Relaxed structures: Hf3Ge3N8

In Hf3Ge3N8, one N atom in 16 (next to 3 Ge) was replaced by C or S. All runs used one cell of 28 atoms, in which the atoms and the lattice relaxed.

C substituting for N (next to 3 Ge) in Hf3Ge3N8 (R3), 1 in 16, spin-polarized, relaxed in PBE (VASP):
{"group": "R3", "cell": {"a": 10.248, "c": 12.728}, "sites": [["C", "3a", 0, 0, 0.7794], ["Ge", "9b", 0.1577, 0.706, 0.4614], ["Ge", "9b", 0.1661, 0.7061, 0.9614], ["Hf", "9b", 0.1693, 0.4528, 0.705], ["Hf", "9b", 0.1707, 0.451, 0.2073], ["N", "3a", 0, 0, 0.0153], ["N", "3a", 0, 0, 0.2767], ["N", "3a", 0, 0, 0.5288], ["N", "9b", 0.1394, 0.7944, 0.3337], ["N", "9b", 0.1431, 0.7882, 0.8328], ["N", "9b", 0.1541, 0.3468, 0.5666], ["N", "9b", 0.1542, 0.3528, 0.0651]]}

S substituting for N (next to 3 Ge) in Hf3Ge3N8 (R3), 1 in 16, relaxed in PBE (VASP):
{"group": "R3", "cell": {"a": 10.468, "c": 12.654}, "sites": [["Ge", "9b", 0.1307, 0.7114, 0.4625], ["Ge", "9b", 0.1758, 0.7108, 0.9617], ["Hf", "9b", 0.1677, 0.4558, 0.7053], ["Hf", "9b", 0.1773, 0.4554, 0.2111], ["N", "3a", 0, 0, 0.0189], ["N", "3a", 0, 0, 0.2733], ["N", "3a", 0, 0, 0.5163], ["N", "9b", 0.0005, 0.5378, 0.9986], ["N", "9b", 0.1442, 0.7839, 0.8318], ["N", "9b", 0.1503, 0.3384, 0.5706], ["N", "9b", 0.1516, 0.3565, 0.0675], ["S", "3a", 0, 0, 0.7642]]}
